Relaxed structures: KInS

In KInS, every K atom was replaced by Li, Na or Tl. Each began in the structure of KInS, and the atoms and the lattice relaxed within its symmetry.

KInS (Cmcm), relaxed in HSE06:
{"group": "Cmcm", "cell": {"a": 3.963, "b": 15.037, "c": 6.059}, "sites": [["In", "4c", 0, 0.4636, 0.75], ["K", "4c", 0, 0.184, 0.75], ["S", "4c", 0, 0.1484, 0.25]]}

KInS (Cmcm), relaxed in HISS:
{"group": "Cmcm", "cell": {"a": 3.939, "b": 15.034, "c": 5.961}, "sites": [["In", "4c", 0, 0.4636, 0.75], ["K", "4c", 0, 0.1852, 0.75], ["S", "4c", 0, 0.1472, 0.25]]}

LiInS (Cmcm), relaxed in PBEsol:
{"group": "Cmcm", "cell": {"a": 3.803, "b": 13.831, "c": 4.991}, "sites": [["In", "4c", 0, 0.4562, 0.75], ["Li", "4c", 0, 0.2107, 0.75], ["S", "4c", 0, 0.1718, 0.25]]}

LiInS (Cmcm), relaxed in HSE06:
{"group": "Cmcm", "cell": {"a": 3.83, "b": 14.199, "c": 4.973}, "sites": [["In", "4c", 0, 0.4558, 0.75], ["Li", "4c", 0, 0.2165, 0.75], ["S", "4c", 0, 0.1698, 0.25]]}

LiInS (Cmcm), relaxed in HISS:
{"group": "Cmcm", "cell": {"a": 3.815, "b": 14.12, "c": 4.947}, "sites": [["In", "4c", 0, 0.4557, 0.75], ["Li", "4c", 0, 0.2154, 0.75], ["S", "4c", 0, 0.169, 0.25]]}

NaInS (Cmcm), relaxed in PBEsol:
{"group": "Cmcm", "cell": {"a": 3.87, "b": 14.027, "c": 5.43}, "sites": [["In", "4c", 0, 0.4613, 0.75], ["Na", "4c", 0, 0.19, 0.75], ["S", "4c", 0, 0.161, 0.25]]}

NaInS (Cmcm), relaxed in HSE06:
{"group": "Cmcm", "cell": {"a": 3.927, "b": 14.511, "c": 5.358}, "sites": [["In", "4c", 0, 0.4603, 0.75], ["Na", "4c", 0, 0.1983, 0.75], ["S", "4c", 0, 0.1583, 0.25]]}

NaInS (Cmcm), relaxed in HISS:
{"group": "Cmcm", "cell": {"a": 3.906, "b": 14.501, "c": 5.316}, "sites": [["In", "4c", 0, 0.4601, 0.75], ["Na", "4c", 0, 0.1987, 0.75], ["S", "4c", 0, 0.1575, 0.25]]}

TlInS (Cmcm), relaxed in PBEsol:
{"group": "Cmcm", "cell": {"a": 3.963, "b": 13.258, "c": 6.108}, "sites": [["In", "4c", 0, 0.4683, 0.75], ["S", "4c", 0, 0.1587, 0.25], ["Tl", "4c", 0, 0.169, 0.75]]}

TlInS (Cmcm), relaxed in HSE06:
{"group": "Cmcm", "cell": {"a": 3.954, "b": 14.16, "c": 6.225}, "sites": [["In", "4c", 0, 0.4657, 0.75], ["S", "4c", 0, 0.1519, 0.25], ["Tl", "4c", 0, 0.1724, 0.75]]}

TlInS (Cmcm), relaxed in HISS:
{"group": "Cmcm", "cell": {"a": 3.926, "b": 14.077, "c": 6.17}, "sites": [["In", "4c", 0, 0.4654, 0.75], ["S", "4c", 0, 0.1519, 0.25], ["Tl", "4c", 0, 0.1717, 0.75]]}

TlInS (Cmcm), held on the lattice of KInS, relaxed in r2SCAN:
{"group": "Cmcm", "cell": {"a": 3.956, "b": 14.869, "c": 6.075}, "sites": [["In", "4c", 0, 0.4676, 0.75], ["S", "4c", 0, 0.1462, 0.25], ["Tl", "4c", 0, 0.1812, 0.75]]}

TlInS (Cmcm), held on the lattice of KInS, relaxed in PBEsol:
{"group": "Cmcm", "cell": {"a": 3.928, "b": 14.733, "c": 5.995}, "sites": [["In", "4c", 0, 0.4679, 0.75], ["S", "4c", 0, 0.1477, 0.25], ["Tl", "4c", 0, 0.1814, 0.75]]}

TlInS (Cmcm), held on the lattice of KInS, relaxed in HSE06:
{"group": "Cmcm", "cell": {"a": 3.961, "b": 15.014, "c": 6.079}, "sites": [["In", "4c", 0, 0.466, 0.75], ["S", "4c", 0, 0.1454, 0.25], ["Tl", "4c", 0, 0.1781, 0.75]]}

TlInS (Cmcm), held on the lattice of KInS, relaxed in HISS:
{"group": "Cmcm", "cell": {"a": 3.938, "b": 15.015, "c": 5.97}, "sites": [["In", "4c", 0, 0.4665, 0.75], ["S", "4c", 0, 0.1436, 0.25], ["Tl", "4c", 0, 0.1801, 0.75]]}
